Relaxed structures: La2PAs

The P and As atoms of La2PAs were arranged in different patterns on the sites that they share. All patterns used one cell of 16 atoms with 8 of these sites, and the atoms and the lattice relaxed.

La2PAs (R-3m), relaxed in PBEsol (VASP):
{"group": "R-3m", "cell": {"a": 4.272, "c": 20.944}, "sites": [["As", "3a", 0, 0, 0], ["La", "6c", 0, 0, 0.248], ["P", "3b", 0, 0, 0.5]]}

La2PAs (P4/mmm), relaxed in PBEsol (VASP):
{"group": "P4/mmm", "cell": {"a": 4.274, "c": 6.045}, "sites": [["As", "1a", 0, 0, 0], ["La", "1b", 0, 0, 0.5], ["La", "1c", 0.5, 0.5, 0], ["P", "1d", 0.5, 0.5, 0.5]]}
